Relaxed structures: LiAgAl2S4

One point defect at a time was put into LiAgAl2S4: Al vacancy (site 2 of 2); Al interstitial. The perfect cell has 32 atoms. Its lattice was held, and the atoms relaxed.

LiAgAl2S4 (I-4), relaxed in r2SCAN:
{"group": "I-4", "cell": {"a": 5.652, "c": 10.281}, "sites": [["Ag", "2d", 0, 0.5, 0.75], ["Al", "2b", 0, 0, 0.5], ["Al", "2c", 0, 0.5, 0.25], ["Li", "2a", 0, 0, 0], ["S", "8g", 0.2133, 0.2577, 0.3794]]}

LiAgAl2S4 (I-4), relaxed in r2SCAN+D3(BJ):
{"group": "I-4", "cell": {"a": 5.617, "c": 10.22}, "sites": [["Ag", "2d", 0, 0.5, 0.75], ["Al", "2b", 0, 0, 0.5], ["Al", "2c", 0, 0.5, 0.25], ["Li", "2a", 0, 0, 0], ["S", "8g", 0.2151, 0.2586, 0.3798]]}

A neutral Al vacancy (site 2 of 2) in LiAgAl2S4 (I-4), 32-atom cell, relaxed in r2SCAN:
{"group": "I-4", "cell": {"a": 7.993, "c": 20.561}, "sites": [["Ag", "4e", 0, 0, 0.2447], ["Ag", "4f", 0, 0.5, 0.5124], ["Al", "2b", 0, 0, 0.5], ["Al", "2c", 0, 0.5, 0.25], ["Al", "2d", 0, 0.5, 0.75], ["Al", "8g", 0.2459, 0.2526, 0.6235], ["Li", "8g", 0.2466, 0.7532, 0.1227], ["S", "8g", 0.0124, 0.2675, 0.6871], ["S", "8g", 0.0145, 0.7692, 0.437], ["S", "8g", 0.0154, 0.7729, 0.9356], ["S", "8g", 0.017, 0.2749, 0.1842]]}

A neutral Al vacancy (site 2 of 2) in LiAgAl2S4 (I-4), 32-atom cell, relaxed in PBEsol:
{"group": "I-4", "cell": {"a": 7.902, "c": 20.608}, "sites": [["Ag", "4e", 0, 0, 0.2465], ["Ag", "4f", 0, 0.5, 0.5121], ["Al", "2b", 0, 0, 0.5], ["Al", "2c", 0, 0.5, 0.25], ["Al", "2d", 0, 0.5, 0.75], ["Al", "8g", 0.2452, 0.7473, 0.8772], ["Li", "8g", 0.2463, 0.2474, 0.8777], ["S", "8g", 0.011, 0.2654, 0.6865], ["S", "8g", 0.0126, 0.7757, 0.9381], ["S", "8g", 0.0131, 0.765, 0.4377], ["S", "8g", 0.0143, 0.2707, 0.1844]]}

A neutral Al vacancy (site 2 of 2) in LiAgAl2S4 (I-4), 32-atom cell, relaxed in r2SCAN+D3(BJ):
{"group": "I-4", "cell": {"a": 7.944, "c": 20.441}, "sites": [["Ag", "4e", 0, 0, 0.246], ["Ag", "4f", 0, 0.5, 0.5127], ["Al", "2b", 0, 0, 0.5], ["Al", "2c", 0, 0.5, 0.25], ["Al", "2d", 0, 0.5, 0.75], ["Al", "8g", 0.2463, 0.748, 0.877], ["Li", "8g", 0.2463, 0.247, 0.8776], ["S", "8g", 0.0123, 0.2681, 0.6862], ["S", "8g", 0.0136, 0.768, 0.437], ["S", "8g", 0.014, 0.7768, 0.9367], ["S", "8g", 0.0148, 0.2737, 0.1841]]}

A neutral Al interstitial in LiAgAl2S4 (I-4), 32-atom cell, relaxed in r2SCAN:
33
Lattice="-5.6519 5.6519 0 5.6519 5.6519 0 5.6519 0 -10.2806" pbc="T T T"
S 6.913 3.989 -9.259
S 1.325 4.176 -9.252
S 4.154 1.636 -9.198
S 4.249 7.309 -9.212
Al 8.663 5.359 -8.279
Al 4.944 9.293 -8.301
Ag 2.915 5.614 -7.882
Al 5.594 2.757 -7.801
S 6.974 6.709 -6.926
S 1.236 7.059 -6.55
S 4.388 4.087 -6.478
S 5.241 9.109 -6.087
Ag 3.246 11.054 -5.817
Li 2.513 2.761 -5.486
Al 5.754 5.549 -5.412
Al 0.123 5.545 -5.265
Li 3.006 8.26 -5.309
S 4.383 6.752 -4.031
S 1.541 10.014 -4.036
S 1.604 4.476 -3.942
S -1.354 6.843 -3.946
Ag -0.004 2.912 -2.751
Al -2.794 5.648 -2.674
Al 2.969 5.662 -2.681
Ag 0.063 8.498 -2.626
S 1.577 1.377 -1.454
S 4.073 4.248 -1.358
S -1.598 4.284 -1.355
S 1.681 7.003 -1.377
Al 2.802 2.776 -0.194
Li -0.038 5.744 -0.156
Li 5.626 5.719 -0.204
Al 2.725 8.571 -0.155

A neutral Al interstitial in LiAgAl2S4 (I-4), 32-atom cell, relaxed in PBEsol:
33
Lattice="-5.5873 5.5873 0 5.5873 5.5873 0 5.5873 0 -10.3038" pbc="T T T"
S 6.812 3.964 -9.288
S 1.329 4.16 -9.262
S 4.11 1.61 -9.228
S 4.215 7.182 -9.218
Al 8.547 5.307 -8.289
Al 4.887 9.182 -8.323
Ag 2.873 5.562 -7.891
Al 5.519 2.74 -7.814
S 6.918 6.689 -6.938
S 1.237 6.972 -6.577
S 4.306 4.071 -6.493
S 5.155 8.958 -6.103
Ag 3.168 10.872 -5.807
Li 2.572 2.676 -5.44
Al 5.684 5.525 -5.429
Al 0.113 5.464 -5.296
Li 2.934 8.159 -5.31
S 1.592 4.386 -3.97
S 4.332 6.72 -4.023
S -1.339 6.8 -3.988
S 1.495 9.882 -4.043
Ag 0.025 2.878 -2.758
Al -2.761 5.59 -2.701
Al 2.938 5.586 -2.685
Ag 0.052 8.388 -2.629
S 1.544 1.37 -1.46
S -1.545 4.229 -1.393
S 1.633 6.921 -1.391
S 4.067 4.197 -1.343
Al 2.78 2.741 -0.173
Li -0.044 5.672 -0.18
Li 5.572 5.672 -0.191
Al 2.696 8.485 -0.172

A neutral Al interstitial in LiAgAl2S4 (I-4), 32-atom cell, relaxed in r2SCAN+D3(BJ):
33
Lattice="-5.617 5.617 0 5.617 5.617 0 5.617 0 -10.2204" pbc="T T T"
S 6.853 3.964 -9.215
S 1.313 4.159 -9.19
S 4.231 7.252 -9.156
S 4.129 1.616 -9.149
Al 8.588 5.325 -8.244
Al 4.903 9.237 -8.247
Al 5.556 2.733 -7.752
Ag 2.908 5.574 -7.824
S 6.925 6.666 -6.911
S 1.247 7.024 -6.506
S 4.347 4.044 -6.424
S 5.22 9.047 -6.045
Ag 3.231 10.993 -5.792
Li 2.47 2.737 -5.464
Al 5.716 5.511 -5.388
Li 2.994 8.221 -5.277
Al 0.132 5.516 -5.23
S 4.36 6.718 -4.01
S 1.538 9.942 -4.022
S 1.607 4.441 -3.917
S -1.349 6.816 -3.931
Ag -0.004 2.901 -2.731
Al -2.776 5.615 -2.663
Al 2.96 5.629 -2.659
Ag 0.067 8.448 -2.613
S 1.558 1.365 -1.444
S 1.663 6.955 -1.364
S 4.062 4.223 -1.339
S -1.583 4.263 -1.343
Al 2.785 2.755 -0.189
Li -0.039 5.708 -0.158
Li 5.594 5.688 -0.198
Al 2.704 8.522 -0.15
